Relaxed structures: Zr4IrRhCo2

In Zr4IrRhCo2, every Zr atom was replaced by Hf or Ta. Each began in the structure of Zr4IrRhCo2, and the atoms and the lattice relaxed within its symmetry.

Zr4IrRhCo2 (Amm2), relaxed in PBEsol:
{"group": "Amm2", "cell": {"a": 4.23, "b": 3.303, "c": 19.333}, "sites": [["Co", "2a", 0, 0, 0.5553], ["Co", "2b", 0.5, 0, 0.445], ["Ir", "2a", 0, 0, 0.3329], ["Rh", "2b", 0.5, 0, 0.6661], ["Zr", "2a", 0, 0, 0.1928], ["Zr", "2a", 0, 0, 0.9429], ["Zr", "2b", 0.5, 0, 0.0579], ["Zr", "2b", 0.5, 0, 0.8073]]}

Hf4IrRhCo2 (Amm2), relaxed in r2SCAN:
{"group": "Amm2", "cell": {"a": 4.266, "b": 3.252, "c": 19.386}, "sites": [["Co", "2a", 0, 0, 0.5544], ["Co", "2b", 0.5, 0, 0.4451], ["Hf", "2a", 0, 0, 0.193], ["Hf", "2a", 0, 0, 0.9424], ["Hf", "2b", 0.5, 0, 0.0569], ["Hf", "2b", 0.5, 0, 0.8073], ["Ir", "2b", 0.5, 0, 0.6668], ["Rh", "2a", 0, 0, 0.3342]]}

Ta4IrRhCo2 (Amm2), unstable to distortion according to a learned potential, relaxed in r2SCAN:
{"group": "Amm2", "cell": {"a": 4.424, "b": 2.842, "c": 19.231}, "sites": [["Co", "2a", 0, 0, 0.5746], ["Co", "2b", 0.5, 0, 0.4245], ["Ir", "2b", 0.5, 0, 0.668], ["Rh", "2a", 0, 0, 0.3323], ["Ta", "2a", 0, 0, 0.1959], ["Ta", "2a", 0, 0, 0.9504], ["Ta", "2b", 0.5, 0, 0.0491], ["Ta", "2b", 0.5, 0, 0.8051]]}

Ta4IrRhCo2 (Amm2), held on the lattice of Zr4IrRhCo2, spin-polarized, relaxed in PBEsol:
{"group": "Amm2", "cell": {"a": 4.23, "b": 3.303, "c": 19.333}, "sites": [["Co", "2a", 0, 0, 0.5614], ["Co", "2b", 0.5, 0, 0.4396], ["Ir", "2b", 0.5, 0, 0.6663], ["Rh", "2a", 0, 0, 0.3349], ["Ta", "2a", 0, 0, 0.191], ["Ta", "2a", 0, 0, 0.9443], ["Ta", "2b", 0.5, 0, 0.0552], ["Ta", "2b", 0.5, 0, 0.8073]]}

Ta4IrRhCo2 (Amm2), held on the lattice of Zr4IrRhCo2, spin-polarized, relaxed in r2SCAN (doubtful):
{"group": "Amm2", "cell": {"a": 4.259, "b": 3.324, "c": 19.55}, "sites": [["Co", "2a", 0, 0, 0.5606], ["Co", "2b", 0.5, 0, 0.4391], ["Ir", "2a", 0, 0, 0.3332], ["Rh", "2b", 0.5, 0, 0.6653], ["Ta", "2a", 0, 0, 0.1914], ["Ta", "2a", 0, 0, 0.945], ["Ta", "2b", 0.5, 0, 0.0552], ["Ta", "2b", 0.5, 0, 0.8102]]}
